Relaxed structures: ZrSe2I2

In ZrSe2I2, a fraction x of the Zr atoms was replaced by Hf. Every composition used one cell of 10 atoms with 2 of these sites, and the atoms and the lattice relaxed.

ZrSe2I2 (P-1), relaxed in rev-vdW-DF2 (VASP):
{"group": "P-1", "cell": {"a": 7.279, "b": 7.329, "c": 7.733, "alpha": 65.58, "beta": 67.89, "gamma": 60.39}, "sites": [["I", "2i", 0.1863, 0.9861, 0.7511], ["I", "2i", 0.4113, 0.8266, 0.249], ["Se", "2i", 0.0662, 0.5957, 0.6844], ["Se", "2i", 0.2468, 0.4641, 0.1107], ["Zr", "2i", 0.1326, 0.2287, 0.0026]]}

ZrSe2I2 (P-1), relaxed in r2SCAN+D3(BJ) (VASP):
{"group": "P-1", "cell": {"a": 7.315, "b": 7.348, "c": 7.815, "alpha": 65.61, "beta": 67.84, "gamma": 60.31}, "sites": [["I", "2i", 0.1839, 0.9873, 0.7533], ["I", "2i", 0.4112, 0.8287, 0.2466], ["Se", "2i", 0.0649, 0.5946, 0.6906], ["Se", "2i", 0.2421, 0.4641, 0.111], ["Zr", "2i", 0.1336, 0.2278, 0.0022]]}

ZrSe2I2 (P-1), relaxed in BEEF-vdW (VASP):
{"group": "P-1", "cell": {"a": 7.458, "b": 7.469, "c": 8.219, "alpha": 88.42, "beta": 67.04, "gamma": 60.21}, "sites": [["I", "2i", 0.1587, 0.8238, 0.7659], ["I", "2i", 0.2532, 0.5845, 0.2342], ["Se", "2i", 0.2942, 0.2384, 0.8952], ["Se", "2i", 0.3498, 0.0624, 0.2927], ["Zr", "2i", 0.3628, 0.8656, 0.0011]]}

HfZrSe4I4 (P1), relaxed in rev-vdW-DF2 (VASP) (doubtful: two programs disagree under rev-vdW-DF2):
10
Lattice="7.2625 -0.0077 -0.0291 3.6187 6.3446 -0.0257 2.9281 2.0097 6.8602" pbc="T T T"
Hf 1.797 1.464 0.008
Se 3.795 3.154 0.74
I 6.704 0.584 1.678
I 6.701 5.765 1.661
Se 9.159 3.188 2.125
Se 4.648 5.142 4.681
I 7.091 2.603 5.137
I 7.129 7.777 5.135
Se 10.012 5.166 6.066
Zr 12.01 6.891 6.797

HfZrSe4I4 (P1), relaxed in r2SCAN+D3(BJ) (VASP) (doubtful: two programs disagree under rev-vdW-DF2):
10
Lattice="7.2946 -0.0071 -0.0175 3.6352 6.3529 -0.0169 2.9525 2.0158 6.939" pbc="T T T"
Hf 1.808 1.461 0.008
Se 3.78 3.156 0.756
I 6.745 0.575 1.692
I 6.732 5.785 1.674
Se 9.198 3.186 2.12
Se 4.682 5.155 4.785
I 7.129 2.601 5.22
I 7.165 7.804 5.223
Se 10.1 5.173 6.149
Zr 12.073 6.911 6.896

HfZrSe4I4 (P1), relaxed in BEEF-vdW (VASP):
10
Lattice="7.465 -0.0032 -0.0279 3.7237 6.4297 -0.0414 3.0124 2.0206 7.385" pbc="T T T"
Hf 1.857 1.479 -0.005
Se 3.834 3.203 0.746
I 6.927 0.579 1.702
I 6.908 5.873 1.669
Se 9.399 3.228 2.118
Se 4.801 5.202 5.199
I 7.271 2.593 5.637
I 7.3 7.883 5.623
Se 10.365 5.218 6.57
Zr 12.343 6.976 7.321

HfSe2I2 (P-1), relaxed in rev-vdW-DF2 (VASP):
{"group": "P-1", "cell": {"a": 7.245, "b": 7.279, "c": 7.718, "alpha": 65.97, "beta": 68.05, "gamma": 60.33}, "sites": [["Hf", "2i", 0.1319, 0.2301, 0.0025], ["I", "2i", 0.1839, 0.9867, 0.7538], ["I", "2i", 0.4106, 0.8316, 0.2461], ["Se", "2i", 0.0691, 0.5939, 0.6853], ["Se", "2i", 0.2466, 0.4648, 0.1105]]}

HfSe2I2 (P-1), relaxed in r2SCAN+D3(BJ) (VASP):
{"group": "P-1", "cell": {"a": 7.273, "b": 7.289, "c": 7.794, "alpha": 66.03, "beta": 68.02, "gamma": 60.24}, "sites": [["Hf", "2i", 0.1328, 0.2295, 0.002], ["I", "2i", 0.1816, 0.9878, 0.7563], ["I", "2i", 0.4103, 0.8341, 0.2435], ["Se", "2i", 0.0679, 0.5928, 0.6916], ["Se", "2i", 0.242, 0.4649, 0.1104]]}

HfSe2I2 (P-1), relaxed in BEEF-vdW (VASP):
{"group": "P-1", "cell": {"a": 7.404, "b": 7.413, "c": 8.195, "alpha": 88.67, "beta": 67.38, "gamma": 60.29}, "sites": [["Hf", "2i", 0.3636, 0.8664, 0.001], ["I", "2i", 0.1583, 0.8247, 0.7681], ["I", "2i", 0.2559, 0.5864, 0.2319], ["Se", "2i", 0.2933, 0.2387, 0.8953], ["Se", "2i", 0.348, 0.0658, 0.2926]]}
